Relaxed structures: Ge4S2SeTe

Sheets with different numbers of (001) layers were taken from layered Ge4S2SeTe, stacked as in the bulk. Indices refer to the conventional cell of the ordered crystal (Pm). Each sheet stands free in vacuum, and its atoms and in-plane lattice relaxed.

Ge4S2SeTe (Pm), relaxed in rev-vdW-DF2 (VASP):
{"group": "Pm", "cell": {"a": 8.698, "b": 3.887, "c": 11.075, "beta": 91.65}, "sites": [["Ge", "1a", 0.3051, 0, 0.6162], ["Ge", "1a", 0.4606, 0, 0.1355], ["Ge", "1a", 0.8246, 0, 0.6137], ["Ge", "1a", 0.9393, 0, 0.1496], ["Ge", "1b", 0.0748, 0.5, 0.8507], ["Ge", "1b", 0.1751, 0.5, 0.3869], ["Ge", "1b", 0.545, 0.5, 0.8748], ["Ge", "1b", 0.6767, 0.5, 0.3862], ["S", "1a", 0.255, 0, 0.8304], ["S", "1a", 0.4955, 0, 0.3544], ["S", "1a", 0.994, 0, 0.3663], ["S", "1b", 0.0064, 0.5, 0.6334], ["Se", "1b", 0.504, 0.5, 0.6429], ["Se", "1b", 0.7396, 0.5, 0.1595], ["Te", "1a", 0.7698, 0, 0.865], ["Te", "1b", 0.2346, 0.5, 0.1345]]}

A sheet of Ge4S2SeTe (Pm), 1 layer, relaxed in rev-vdW-DF2 (VASP):
8
Lattice="3.9188 0 0 0 8.6229 0 0 0 15.793" pbc="T T F"
Te 1.959 1.937 6.4
Ge 0 3.915 6.637
Se 1.959 6.298 6.726
Ge 0 8.061 6.784
S 0 4.117 9.027
Ge 1.959 1.468 9.133
S 0 8.48 9.13
Ge 1.959 5.729 9.206

A sheet of Ge4S2SeTe (Pm), 2 layers, relaxed in rev-vdW-DF2 (VASP):
16
Lattice="3.8939 0 0 0 8.719 0 0 0 21.1965" pbc="T T F"
Te 1.947 2.006 6.461
Ge 0 3.974 6.587
Se 1.947 6.404 6.744
Ge 0 8.147 6.708
S 0 4.211 8.986
S 0 8.578 9.066
Ge 1.947 1.448 9.212
Ge 1.947 5.798 9.257
Ge 0 2.487 11.799
Ge 0 6.936 11.923
Se 1.947 4.218 12.089
S 1.947 8.523 12.058
S 0 1.947 14.16
Ge 1.947 0.379 14.388
Ge 1.947 4.448 14.634
Te 0 6.414 14.69
